Relaxed structures: Cs2LiInCl6

A uniaxial stress strained Cs2LiInCl6 along [110]. Positive strain is tensile. Indices refer to the conventional cell of the ordered crystal (P4/mmm). The atoms and the rest of the lattice relaxed, so that the only stress is the imposed one.

Cs2LiInCl6 (P4/mmm), +1.2% uniaxial strain along [110], relaxed in PBEsol (VASP):
{"group": "Cmmm", "cell": {"a": 7.248, "b": 7.364, "c": 10.544}, "sites": [["Cl", "4e", 0.25, 0.25, 0], ["Cl", "4f", 0.25, 0.25, 0.5], ["Cl", "4k", 0, 0, 0.2279], ["Cs", "4l", 0, 0.5, 0.2868], ["In", "2a", 0, 0, 0], ["Li", "2d", 0, 0, 0.5]]}

Cs2LiInCl6 (P4/mmm), +2.4% uniaxial strain along [110], relaxed in PBEsol (VASP):
{"group": "Cmmm", "cell": {"a": 7.22, "b": 7.451, "c": 10.508}, "sites": [["Cl", "4e", 0.25, 0.25, 0], ["Cl", "4f", 0.25, 0.25, 0.5], ["Cl", "4k", 0, 0, 0.2284], ["Cs", "4l", 0, 0.5, 0.2867], ["In", "2a", 0, 0, 0], ["Li", "2d", 0, 0, 0.5]]}

Cs2LiInCl6 (P4/mmm), +3.6% uniaxial strain along [110], relaxed in PBEsol (VASP):
{"group": "Cmmm", "cell": {"a": 7.195, "b": 7.538, "c": 10.472}, "sites": [["Cl", "4e", 0.25, 0.25, 0], ["Cl", "4f", 0.25, 0.25, 0.5], ["Cl", "4k", 0, 0, 0.2288], ["Cs", "4l", 0, 0.5, 0.2867], ["In", "2a", 0, 0, 0], ["Li", "2d", 0, 0, 0.5]]}

Cs2LiInCl6 (P4/mmm), +3.6% uniaxial strain along [110], other dimensions held, relaxed in PBEsol (VASP):
{"group": "Cmmm", "cell": {"a": 7.276, "b": 7.538, "c": 10.581}, "sites": [["Cl", "4e", 0.25, 0.25, 0], ["Cl", "4f", 0.25, 0.25, 0.5], ["Cl", "4k", 0, 0, 0.2266], ["Cs", "4l", 0, 0.5, 0.288], ["In", "2a", 0, 0, 0], ["Li", "2d", 0, 0, 0.5]]}
